Monoclinic Mn6Fe6CoNi2 from first principles

Mn6Fe6CoNi2 was derived from Mn2Fe2Ni (R3m; itself made from Fe by substitution) by replacing 33.3% of the Ni by Co in an ordered pattern.

How was it computed?
The DFT code relaxed the cell in PBEsol, with the DFT code's soft PAW datasets, plane waves to 420 eV, Gaussian smearing of 0.1 eV. That geometry also served for the hybrid HISS. A copy was also relaxed with the machine-learned potential MACE-MPA-0.

Computing times, on virtual CPUs of a shared AMD EPYC server
Method | k-points | One run
PBEsol | 9×9×3 | 2 min on 8 CPUs
r2SCAN | 9×9×3 | 2.1 min on 6 CPUs
HISS | 9×9×3 | 9.8 min on 16 CPUs
MACE-MPA-0 | n/a | under 1 s on 1 CPU
One run is the wall time to compute the 15-atom cell from scratch, at fixed geometry with those k-points, plus any analysis of its bands, orbitals and charges, which differs between methods.

The formation energy's elemental references include antiferromagnetic fcc Mn. HISS tends to make a metal's bands too wide and its moments too large, so a GGA is often nearer to measurement. HISS is a doubly range-separated hybrid on PBE, with exact exchange only at middle range. The spins were started parallel, and another order may lie lower.

Where are the atoms?
data_Mn6Fe6CoNi2
_symmetry_space_group_name_H-M 'Cm'
_symmetry_Int_Tables_number 8
_cell_length_a 4.209
_cell_length_b 7.286
_cell_length_c 10.073
_cell_angle_alpha 90
_cell_angle_beta 98.07
_cell_angle_gamma 90
loop_
_atom_site_label
_atom_site_fract_x
_atom_site_fract_y
_atom_site_fract_z
Mn1 0.2655 0.3337 0.797
Mn2 0.2666 0 0.7977
Mn3 0.0641 0.3345 0.1957
Mn4 0.0678 0 0.1957
Fe1 0.1677 0.1666 0.0032
Fe2 0.6673 0 0.0029
Fe3 0.8668 0 0.6046
Fe4 0.3689 0.166 0.6045
Co1 0.4662 0 0.399
Ni1 0.4664 0.3333 0.3996

What does the calculation predict?
Property | Method and value
Formation energy (eV/atom) | MACE-MPA-0 gives 0.071
Spin moment per atom (μB) | HISS gives 2.05
Volume per atom (Å³) | MACE-MPA-0 gives 10.95
Bulk modulus (GPa) | MACE-MPA-0 gives 128

The force field MEAM disagrees on the volume per atom, giving 11.87 Å³. The hybrid HSE06 in a DFT program has no result, as its electronic state failed the program's own checks.

What is known of its stability?
At 0 K, MACE-MPA-0 finds no imaginary vibration in a supercell of 60 atoms.